Crystal record: Pb2MgZnS4 (Pm)

Pb2MgZnS4 was modelled from Pb2CdZnSe4 (Pm; itself made from CdSe by substitution) by replacing Cd by Mg, then replacing Se by S.

How was it computed?
Structure relaxed by HSE06 in our DFT code. Relaxed separately: r2SCAN (our DFT code) and the machine-learned potential PET-MAD-S 1.6.

Computing times, on virtual CPUs of a shared AMD EPYC server
Method | k-points | One run
HSE06 (our DFT code) | 4×6×3 | 99 s on 2 CPUs
HSE06 (VASP) | 3×4×2 | not given
r2SCAN (our DFT code) | 4×6×3 | 59 s on 1 CPU
TASK (VASP) | 4×6×3 | not given
MS2 (GPAW) | 4×6×3 | not given
DSH (VASP) | 2×4×2 | not given
PET-MAD-S 1.6 | n/a | under 1 s on 1 CPU
One run is the wall time to compute the 8-atom cell from scratch, at fixed geometry with those k-points, plus any analysis of its bands, orbitals and charges, which differs between methods. One run of DSH (VASP) leaves out the run for its permittivity. Semilocal runs correct the energies, forces and stresses of HSE06 (VASP) for a coarse k-mesh, and a single run's time leaves them out.

A machine-learned potential finds that this structure, once disturbed, distorts and gains at least 27 meV per atom. Spin-orbit coupling is left out of the properties listed below, though the crystal holds Pb. The formation energy's elemental references include the S8 molecule.

Where are the atoms?
The crystal is monoclinic, Pm (No. 6), with a = 6.229 Å, b = 4.012 Å, c = 8.911 Å, β = 90.3°. Its sites are Zn 1b (0.004, 1/2, 0.861); S 1b (0.113, 1/2, 0.119), 1a (0.601, 0, 0.277), 1a (0.097, 0, 0.738), 1b (0.622, 1/2, 0.873); Mg 1b (0.512, 1/2, 0.137); Pb 1a (0.027, 0, 0.314), 1a (0.521, 0, 0.681).

What does the calculation predict?
Band gap (eV): HSE06 gives 2.48, r2SCAN gives 1.86
Formation energy (eV/atom): HSE06 gives −0.832, r2SCAN gives −0.908, PET-MAD-S 1.6 gives −0.931
Volume per atom (Å³): HSE06 gives 27.83, r2SCAN gives 27.41, PET-MAD-S 1.6 gives 27.35
Harmonic-mean electron mass (m_e): HSE06 gives 0.595, r2SCAN gives 0.599
Harmonic-mean hole mass (m_e): HSE06 gives 0.88, r2SCAN gives 0.88
Highest TO phonon at Γ (cm⁻¹): PET-MAD-S 1.6 gives 360

In HSE06 the gap is indirect; the conduction edge is mainly Pb p and S p.

What is known of its stability?
At 0 K, PBEsol in our DFT code finds it unstable against strain.